Relaxed structures: RbScS2

Superlattices of RbScS2 and RbScSe2 were built with (11-20) interfaces. Each has n planes of S and then n of Se, and n was varied. Indices refer to the conventional cell of the ordered crystal (R3m). Each stands free: its atoms and lattice relaxed, so the two kinds of layer share one in-plane lattice. The two pure crystals are given unstrained, in the same structure.

RbScSeS (Pm), 1 + 1 superlattice, relaxed in PBEsol:
{"group": "Pm", "cell": {"a": 6.711, "b": 3.875, "c": 8.033, "beta": 106.13}, "sites": [["Rb", "1a", 0.0142, 0, 0.9997], ["Rb", "1b", 0.4834, 0.5, 0.0001], ["S", "1b", 0.0593, 0.5, 0.6817], ["S", "1b", 0.2776, 0.5, 0.3298], ["Sc", "1a", 0.1689, 0, 0.5058], ["Sc", "1b", 0.6693, 0.5, 0.5061], ["Se", "1a", 0.5686, 0, 0.701], ["Se", "1a", 0.77, 0, 0.3095]]}

RbScSeS (Pm), 1 + 1 superlattice, relaxed in r2SCAN:
{"group": "Pm", "cell": {"a": 6.79, "b": 3.921, "c": 8.133, "beta": 106.13}, "sites": [["Rb", "1a", 0.0145, 0, 0], ["Rb", "1b", 0.4833, 0.5, 0.0003], ["S", "1b", 0.0588, 0.5, 0.6804], ["S", "1b", 0.278, 0.5, 0.3309], ["Sc", "1a", 0.1688, 0, 0.5056], ["Sc", "1b", 0.6693, 0.5, 0.506], ["Se", "1a", 0.568, 0, 0.6995], ["Se", "1a", 0.7704, 0, 0.3109]]}

RbScSeS (Pc), 2 + 2 superlattice, relaxed in PBEsol:
{"group": "Pc", "cell": {"a": 8.029, "b": 7.768, "c": 6.705, "beta": 106.13}, "sites": [["Rb", "2a", 0.0006, 0.1149, 0.0109], ["Rb", "2a", 0.9995, 0.3652, 0.4879], ["S", "2a", 0.3153, 0.1235, 0.4405], ["S", "2a", 0.6736, 0.1237, 0.2229], ["Sc", "2a", 0.4939, 0.3652, 0.3315], ["Sc", "2a", 0.4943, 0.1161, 0.8316], ["Se", "2a", 0.3022, 0.3733, 0.932], ["Se", "2a", 0.6869, 0.3734, 0.7315]]}

RbScSeS (Pc), 2 + 2 superlattice, relaxed in r2SCAN:
{"group": "Pc", "cell": {"a": 8.129, "b": 7.856, "c": 6.786, "beta": 106.13}, "sites": [["Rb", "2a", 0.0002, 0.1144, 0.0112], ["Rb", "2a", 0.9994, 0.365, 0.4875], ["S", "2a", 0.3168, 0.1234, 0.4406], ["S", "2a", 0.6722, 0.1235, 0.2228], ["Sc", "2a", 0.494, 0.3655, 0.3315], ["Sc", "2a", 0.4944, 0.1164, 0.8316], ["Se", "2a", 0.3035, 0.373, 0.9328], ["Se", "2a", 0.6858, 0.3731, 0.7307]]}

RbScSeS (Pm), 3 + 3 superlattice, relaxed in HSE06:
{"group": "Pm", "cell": {"a": 6.786, "b": 11.792, "c": 8.124, "beta": 106.11}, "sites": [["Rb", "1a", 0.5071, 0, 0.0005], ["Rb", "1b", 0.9923, 0.5, 0.9993], ["Rb", "2c", 0.0119, 0.1734, 0.0003], ["Rb", "2c", 0.4898, 0.3403, 0.9999], ["S", "1b", 0.5599, 0.5, 0.6861], ["S", "1b", 0.7762, 0.5, 0.325], ["S", "2c", 0.0594, 0.3381, 0.6831], ["S", "2c", 0.2769, 0.3381, 0.3282], ["Sc", "1a", 0.6688, 0, 0.506], ["Sc", "1b", 0.1681, 0.5, 0.5055], ["Sc", "2c", 0.1686, 0.1763, 0.5059], ["Sc", "2c", 0.6684, 0.3418, 0.5058], ["Se", "1a", 0.0664, 0, 0.6919], ["Se", "1a", 0.2704, 0, 0.319], ["Se", "2c", 0.5671, 0.1714, 0.6957], ["Se", "2c", 0.7702, 0.1714, 0.315]]}

RbScSeS (Pm), 3 + 3 superlattice, relaxed in PBEsol:
{"group": "Pm", "cell": {"a": 6.706, "b": 11.657, "c": 8.027, "beta": 106.11}, "sites": [["Rb", "1a", 0.5068, 0, 0.0004], ["Rb", "1b", 0.9927, 0.5, 0.9991], ["Rb", "2c", 0.0114, 0.1732, 0.0001], ["Rb", "2c", 0.4901, 0.3402, 0.9997], ["S", "1b", 0.5599, 0.5, 0.6882], ["S", "1b", 0.7762, 0.5, 0.3229], ["S", "2c", 0.0598, 0.3381, 0.6853], ["S", "2c", 0.2764, 0.338, 0.3261], ["Sc", "1a", 0.6688, 0, 0.5061], ["Sc", "1b", 0.1681, 0.5, 0.5056], ["Sc", "2c", 0.1687, 0.1763, 0.506], ["Sc", "2c", 0.6684, 0.3418, 0.5059], ["Se", "1a", 0.0675, 0, 0.6936], ["Se", "1a", 0.2692, 0, 0.3173], ["Se", "2c", 0.568, 0.1713, 0.6976], ["Se", "2c", 0.7694, 0.1713, 0.3132]]}

RbScSeS (Pm), 3 + 3 superlattice, relaxed in r2SCAN:
{"group": "Pm", "cell": {"a": 6.788, "b": 11.79, "c": 8.129, "beta": 106.12}, "sites": [["Rb", "1a", 0.5072, 0, 0.0006], ["Rb", "1b", 0.9925, 0.5, 0.9993], ["Rb", "2c", 0.012, 0.1736, 0.0003], ["Rb", "2c", 0.4896, 0.3405, 0.9999], ["S", "1b", 0.5599, 0.5, 0.6868], ["S", "1b", 0.7762, 0.5, 0.3242], ["S", "2c", 0.0597, 0.3381, 0.6838], ["S", "2c", 0.2765, 0.3381, 0.3274], ["Sc", "1a", 0.6688, 0, 0.506], ["Sc", "1b", 0.168, 0.5, 0.5055], ["Sc", "2c", 0.1686, 0.176, 0.5059], ["Sc", "2c", 0.6684, 0.3416, 0.5059], ["Se", "1a", 0.0664, 0, 0.6924], ["Se", "1a", 0.2703, 0, 0.3183], ["Se", "2c", 0.5671, 0.1714, 0.6962], ["Se", "2c", 0.7703, 0.1714, 0.3145]]}

RbScSe2 (R3m), relaxed in PBEsol:
{"group": "R3m", "cell": {"a": 3.958, "c": 23.613}, "sites": [["Rb", "3a", 0, 0, 0.0001], ["Sc", "3a", 0, 0, 0.1686], ["Se", "3a", 0, 0, 0.5643], ["Se", "3a", 0, 0, 0.7726]]}

RbScSe2 (R3m), relaxed in r2SCAN:
{"group": "R3m", "cell": {"a": 4.007, "c": 23.892}, "sites": [["Rb", "3a", 0, 0, 0.0001], ["Sc", "3a", 0, 0, 0.1686], ["Se", "3a", 0, 0, 0.5638], ["Se", "3a", 0, 0, 0.7731]]}
